Computed properties of Y2La4Pd3Pt3 (I4/mmm)

Y2La4Pd3Pt3 was derived from CaLa2Pd3 (P4/mmm) by replacing 50% of the Pd by Pt in an ordered pattern, then replacing Ca by Y.

Method
The geometry is from r2SCAN (our DFT code, 500 eV cutoff) under symmetry constraints. Single-point runs followed with the hybrid HSE06 (our DFT code). Values from PBEsol (our DFT code) follow a separate relaxation.

Computing times, on virtual CPUs of a shared Intel Xeon server
Method | k-points | One run
r2SCAN (our DFT code) | 6×6×6 | 2.7 min on 2 CPUs
PBEsol (our DFT code) | 6×6×6 | 3.5 min on 1 CPU
TM (VASP) | 6×6×6 | not given
r2SCAN+SOC (our DFT code) | 6×6×6 | 4.1 min on 4 CPUs
HSE06 (our DFT code) | 6×6×6 | 3 min on 12 CPUs
HSEsol (our DFT code) | 6×6×6 | 3.1 min on 12 CPUs
One run is the wall time to compute the 12-atom cell from scratch, at fixed geometry with those k-points, plus any analysis of its bands, orbitals and charges, which differs between methods.

HSE06 tends to make a metal's bands too wide and its moments too large, so a GGA is often nearer to measurement. The density of states is a broadened average over interpolated bands, and can be 20% or more from the value at the Fermi level itself.

Structure
{"space_group": "I4/mmm (No. 139)", "abc_angstrom": [5.088, 5.088, 21.654], "angles": [90, 90, 90], "sites": [["Y", "4d", 0, 0.5, 0.25], ["Pd", "2b", 0, 0, 0.5], ["Pt", "2a", 0, 0, 0], ["Pt", "4e", 0, 0, 0.3252], ["Pd", "4e", 0, 0, 0.1761], ["La", "8g", 0, 0.5, 0.0858]]}

Stability
At 0 K, the machine-learned potential PET-MAD-S 1.6 finds no imaginary vibration in a supercell of 48 atoms.

Properties
Property | Method and value
Formation energy (eV/atom) | r2SCAN gives −1.011, PBEsol gives −0.901
Volume per atom (Å³) | r2SCAN gives 23.36, PBEsol gives 22.49
Bulk modulus (GPa) | PBEsol gives 93
Density of states within 0.4 eV of E_F (states/eV per atom) | r2SCAN gives 0.70, HSE06 gives 0.59, PBEsol gives 0.77
Shear modulus (GPa) | PBEsol gives 21
Debye temperature from elasticity (K) | PBEsol gives 171

It has no band gap in r2SCAN. It has none in HSE06 or HSEsol either.